Computed properties of Ca4Ga8SnGe3 (I4/mmm)

Ca4Ga8SnGe3 was built from CaGa2Sn (P4/mmm) by replacing 75% of the Sn by Ge in an ordered pattern.

We optimised the atoms and lattice with plane-wave r2SCAN in VASP, keeping the symmetry. For comparison we relaxed it with PBEsol (GPAW) and the machine-learned potential PET-MAD-S 1.6.

Computing times, on virtual CPUs of a shared Intel Xeon server
Method | k-points | One run
r2SCAN (VASP) | 5×5×5 | not given
r2SCAN (GPAW) | 5×5×5 | 7.9 min on 6 CPUs
PBEsol (GPAW) | 5×5×5 | 7.5 min on 2 CPUs
OFR2 (VASP) | 5×5×5 | not given
PET-MAD-S 1.6 | n/a | under 1 s on 1 CPU
One run is the wall time to compute the 16-atom cell from scratch, at fixed geometry with those k-points, plus any analysis of its bands, orbitals and charges, which differs between methods.

A machine-learned potential finds that this structure, once disturbed, distorts and gains at least 9 meV per atom. The density of states is a broadened average over interpolated bands, and can be 20% or more from the value at the Fermi level itself.

The crystal is tetragonal, I4/mmm (No. 139), with a = 8.660 Å, c = 8.808 Å. Its sites are Ca 8h (0.256, 0.256, 0); Ga 16n (0, 0.266, 0.248); Ge 2b (0, 0, 1/2), 4c (0, 1/2, 0); Sn 2a (0, 0, 0).

Property | r2SCAN | PBEsol | PET-MAD-S 1.6
Formation energy (eV/atom) | −0.273 | −0.345 | −0.281
Volume per atom (Å³) | 20.64 | 20.02 | 20.50
Bulk modulus (GPa) | n/a | n/a | 45
Density of states within 0.4 eV of E_F (states/eV per atom) | 0.41 | 0.42 | n/a

It has no band gap in r2SCAN.

At 0 K, PET-MAD-S 1.6 finds it unstable, with imaginary vibration at the zone centre (down to 78i cm⁻¹).